Relaxed structures: Rh3Ni5

In Rh3Ni5, a fraction x of the Ni atoms was replaced by Cu. Every composition used one cell of 8 atoms with 5 of these sites, and the atoms and the lattice relaxed.

Rh3Ni5 (Cmmm), spin-polarized, relaxed in PBEsol (VASP):
{"group": "Cmmm", "cell": {"a": 7.072, "b": 7.263, "c": 3.626}, "sites": [["Ni", "2a", 0, 0, 0], ["Ni", "4e", 0.25, 0.25, 0], ["Ni", "4h", 0.2472, 0, 0.5], ["Rh", "2b", 0, 0.5, 0], ["Rh", "4j", 0, 0.2459, 0.5]]}

Rh3Cu3Ni2 (Amm2), spin-polarized, relaxed in r2SCAN (VASP) (doubtful):
{"group": "Amm2", "cell": {"a": 3.647, "b": 7.368, "c": 7.353}, "sites": [["Cu", "2b", 0.5, 0, 0.7527], ["Cu", "4d", 0, 0.247, 0.7498], ["Ni", "2a", 0, 0, 0.0072], ["Ni", "2b", 0.5, 0, 0.2462], ["Rh", "2a", 0, 0, 0.4926], ["Rh", "4e", 0.5, 0.2434, 0.0009]]}
